Trigonal AgCu8 from first principles

AgCu8 was derived from AgCu8 (I4/mmm) by relaxing it anew from a structure of space group P-31m.

The geometry is from r2SCAN (VASP, 500 eV cutoff) under symmetry constraints. Values from the machine-learned potential PET-OMat-S follow a separate relaxation.

Computing times, on virtual CPUs of a shared Intel Xeon server
Method | k-points | One run
r2SCAN (VASP) | 8×8×5 | 3.1 min on 4 CPUs
MVS (VASP) | 8×8×5 | 5.8 min on 2 CPUs
PET-OMat-S | n/a | under 1 s on 1 CPU
One run is the wall time to compute the 9-atom cell from scratch, at fixed geometry with those k-points, plus any analysis of its bands, orbitals and charges, which differs between methods.

The density of states is a broadened average over interpolated bands, and can be 20% or more from the value at the Fermi level itself. A review of the runs doubts the density of states, as the k-mesh, or the interpolation on it, may be too coarse.

The crystal is trigonal (P-31m). Its primitive cell in JSON:
{"lattice_angstrom": [[4.481, 0.0, 0.0], [-2.2405, 3.8806, 0.0], [0.0, 0.0, 6.297]], "species": ["Cu", "Cu", "Cu", "Cu", "Cu", "Cu", "Cu", "Cu", "Ag"], "fractional": [[0.3333, 0.6667, 0.0], [0.6667, 0.3333, 0.0], [0.3398, 0.0, 0.3392], [0.6602, 0.0, 0.6608], [0.0, 0.3398, 0.3392], [0.0, 0.6602, 0.6608], [0.6602, 0.6602, 0.3392], [0.3398, 0.3398, 0.6608], [0.0, 0.0, 0.0]]}

At 0 K, PET-OMat-S finds no imaginary vibration in a supercell of 72 atoms. In r2SCAN another structure, of space group I4/mmm, lies 11 meV/atom lower.

Method | Formation energy (eV/atom) | Volume per atom (Å³) | Bulk modulus (GPa) | Density of states at E_F (states/eV per atom)
r2SCAN | 0.053 | 12.17 | n/a | 0.25
PET-OMat-S | 0.047 | 12.50 | 133 | n/a

It has no band gap in r2SCAN, and the states at the Fermi level are mainly Cu d and Cu p. The tight-binding model GFN1-xTB disagrees on the volume per atom, giving 14.50 Å³.